Relaxed structures: ZrIr3

The outermost plane of Ir on both faces of a (111) film of ZrIr3 was replaced by Al, Ru or Cd. The film has 16 atoms in its cell. They relaxed, at the in-plane lattice that an earlier step gave it.

A (111) film of ZrIr3, about 9 Å thick, relaxed in PBE (Quantum ESPRESSO):
16
Lattice="5.6254 0 0 -2.8127 4.8718 0 0 0 19.8898" pbc="T T F"
Zr 2.813 1.624 6.516
Ir 0 1.634 6.583
Ir -1.398 4.055 6.583
Ir 1.398 4.055 6.583
Ir 1.425 0.822 8.802
Ir 4.201 0.822 8.802
Zr 0 3.248 8.783
Ir 2.813 3.227 8.802
Zr 0 0 11.107
Ir 2.813 0.021 11.088
Ir 1.425 2.425 11.088
Ir 4.201 2.425 11.088
Ir 0 1.614 13.307
Ir -1.415 4.065 13.307
Ir 1.415 4.065 13.307
Zr 2.813 1.624 13.373

A (111) film of ZrIr3, about 9 Å thick, with Al for the outermost Ir, relaxed in PBE (Quantum ESPRESSO):
16
Lattice="5.6254 0 0 -2.8127 4.8718 0 0 0 19.8527" pbc="T T F"
Al 0 1.579 6.458
Zr 2.813 1.624 6.547
Al -1.445 4.082 6.458
Al 1.445 4.082 6.458
Ir 1.417 0.818 8.708
Ir 4.209 0.818 8.708
Ir 2.813 3.236 8.708
Zr 0 3.248 8.945
Zr 0 0 10.908
Ir 2.813 0.012 11.144
Ir 1.417 2.43 11.144
Ir 4.209 2.43 11.144
Zr 2.813 1.624 13.305
Al 0 1.669 13.395
Al -1.368 4.038 13.395
Al 1.368 4.038 13.395

A (111) film of ZrIr3, about 9 Å thick, with Ru for the outermost Ir, spin-polarized, relaxed in PBE (Quantum ESPRESSO):
16
Lattice="5.6254 0 0 -2.8127 4.8718 0 0 0 19.8527" pbc="T T F"
Zr 2.813 1.624 6.526
Ru 0 1.607 6.568
Ru -1.421 4.069 6.568
Ru 1.421 4.069 6.568
Ir 1.426 0.823 8.757
Ir 4.2 0.823 8.757
Zr 0 3.248 8.778
Ir 2.813 3.225 8.757
Zr 0 0 11.074
Ir 2.813 0.023 11.096
Ir 1.426 2.425 11.096
Ir 4.2 2.425 11.096
Ru 0 1.641 13.284
Zr 2.813 1.624 13.327
Ru -1.391 4.051 13.284
Ru 1.391 4.051 13.284

A (111) film of ZrIr3, about 9 Å thick, with Cd for the outermost Ir, relaxed in PBE (Quantum ESPRESSO):
16
Lattice="5.6254 0 0 -2.8127 4.8718 0 0 0 19.8527" pbc="T T F"
Cd 0 1.6 5.797
Cd -1.427 4.072 5.797
Cd 1.427 4.072 5.797
Zr 2.813 1.624 6.83
Zr 0 3.248 8.671
Ir 1.348 0.779 8.796
Ir 4.277 0.779 8.796
Ir 2.813 3.315 8.796
Ir -1.348 2.469 11.057
Ir 1.348 2.469 11.057
Ir 0 4.805 11.057
Zr 0 0 11.182
Zr 2.813 1.624 13.022
Cd 0 1.648 14.056
Cd -1.385 4.048 14.056
Cd 1.385 4.048 14.056
